Computed properties of Pb2ZrSnSe6 (Cm)

This crystal was derived from Pb2ZrSnO6 (Cm; itself made from PbZrO3 by substitution) by replacing O by Se.

How was it computed?
VASP relaxed the cell in r2SCAN, with PBE PAW potentials (Se, Zr_sv, Sn_d, Pb_d), a 520 eV cutoff, Gaussian smearing of 0.02 eV. That geometry also served for the hybrid HSE06@PBE (GPAW).

Computing times, on virtual CPUs of a shared server
Method | k-points | One run
r2SCAN (VASP) | 4×4×5 | not given
r2SCAN (GPAW) | 4×4×5 | 29 min on 8 CPUs
mBJ (VASP) | 4×4×5 | not given
HSE06@PBE (GPAW) | 2×2×3 | 3.6 min on 4 CPUs
One run is the wall time to compute the 10-atom cell from scratch, at fixed geometry with those k-points, plus any analysis of its bands, orbitals and charges, which differs between methods.

An atom moved by 0.8 Å as the cell relaxed, so its bonds may not be those that it was built with. The cell's proportions changed by 48% as it relaxed. The HSE06@PBE k-mesh misses a band edge, which was reached by a step of 0.11 eV along the r2SCAN bands. Spin-orbit coupling is left out of the properties listed below, though the crystal holds Pb.

Where are the atoms?
data_Pb2ZrSnSe6
_symmetry_space_group_name_H-M 'Cm'
_symmetry_Int_Tables_number 8
_cell_length_a 13.145
_cell_length_b 8.64
_cell_length_c 6.03
_cell_angle_alpha 90
_cell_angle_beta 98.64
_cell_angle_gamma 90
loop_
_atom_site_label
_atom_site_fract_x
_atom_site_fract_y
_atom_site_fract_z
Se1 0.2128 0 0.5676
Se2 0.9878 0 0.0335
Se3 0.4169 0.2678 0.48
Se4 0.6911 0 0.6065
Se5 0.4816 0 0.0137
Zr1 0.5061 0 0.6055
Sn1 0.033 0 0.6466
Pb1 0.3234 0.2521 0.8904

What is known of its stability?
At 0 K, the machine-learned potential MACE-MPA-0 finds a vibration that is very soft or unstable.

What does the calculation predict?
Band gap (eV): r2SCAN gives 1.02, HSE06@PBE gives 1.38
Formation energy (eV/atom): r2SCAN gives −0.722
Volume per atom (Å³): r2SCAN gives 33.85
Harmonic-mean electron mass (m_e): r2SCAN gives 0.609

In r2SCAN the gap is indirect; the valence edge is mainly Se p; the conduction edge is mainly Se p and Sn s. Local-orbital PBEsol in the program SIESTA disagrees on the band gap, giving 0.48 eV. PBEsol in the program VASP disagrees on the band gap, giving 0.60 eV.